Relaxed structures: InAs

One point defect at a time was put into InAs: In vacancy; As-on-In antisite; In interstitial. The perfect cell has 32 atoms. Its lattice was held, and the atoms relaxed.

A neutral In vacancy in InAs (F-43m), 32-atom cell, spin-polarized, relaxed in PBE (VASP):
{"group": "I-43m", "cell": {"a": 12.38}, "sites": [["As", "8c", 0.1111, 0.1111, 0.8889], ["As", "24g", 0.126, 0.126, 0.3737], ["In", "6b", 0, 0, 0.5], ["In", "24g", 0.0047, 0.245, 0.755]]}

A neutral As-on-In antisite in InAs (F-43m), 32-atom cell, relaxed in PBE (VASP):
{"group": "I-43m", "cell": {"a": 12.38}, "sites": [["As", "2a", 0, 0, 0], ["As", "8c", 0.1236, 0.1236, 0.8764], ["As", "24g", 0.1246, 0.3747, 0.6253], ["In", "6b", 0, 0, 0.5], ["In", "24g", 0.0009, 0.2496, 0.2496]]}

A neutral In interstitial in InAs (F-43m), 32-atom cell, relaxed in PBE (VASP):
{"group": "I-43m", "cell": {"a": 12.38}, "sites": [["As", "8c", 0.1311, 0.1311, 0.1311], ["As", "24g", 0.1227, 0.3746, 0.3746], ["In", "2a", 0, 0, 0], ["In", "8c", 0.2441, 0.2441, 0.7559], ["In", "12d", 0, 0.25, 0.5], ["In", "12e", 0, 0, 0.2588]]}
